Relaxed structures: Na6OTe2

In Na6OTe2, every Na atom was replaced by Li, K or Cs. Each began in the structure of Na6OTe2, and the atoms and the lattice relaxed within its symmetry.

Na6OTe2 (P-3m1), relaxed in PBEsol (VASP):
{"group": "P-3m1", "cell": {"a": 6.8, "c": 5.191}, "sites": [["Na", "6i", 0.1667, 0.3335, 0.2208], ["O", "1a", 0, 0, 0], ["Te", "2d", "1/3", "2/3", 0.7207]]}

Li6OTe2 (P-3m1), relaxed in r2SCAN (VASP):
{"group": "P-3m1", "cell": {"a": 6.033, "c": 4.687}, "sites": [["Li", "6i", 0.1591, 0.3183, 0.2044], ["O", "1a", 0, 0, 0], ["Te", "2d", "1/3", "2/3", 0.7209]]}

Li6OTe2 (P-3m1), relaxed in PBEsol (VASP):
{"group": "P-3m1", "cell": {"a": 5.998, "c": 4.637}, "sites": [["Li", "6i", 0.1596, 0.3191, 0.2077], ["O", "1a", 0, 0, 0], ["Te", "2d", "1/3", "2/3", 0.7189]]}

K6OTe2 (P-3m1), relaxed in PBEsol (VASP):
{"group": "P-3m1", "cell": {"a": 7.501, "c": 5.888}, "sites": [["K", "6i", 0.1705, 0.3409, 0.223], ["O", "1a", 0, 0, 0], ["Te", "2d", "1/3", "2/3", 0.732]]}

Cs6OTe2 (P-3m1), relaxed in PBEsol (VASP):
{"group": "P-3m1", "cell": {"a": 8.095, "c": 6.494}, "sites": [["Cs", "6i", 0.1717, 0.3435, 0.2298], ["O", "1a", 0, 0, 0], ["Te", "2d", "1/3", "2/3", 0.7527]]}
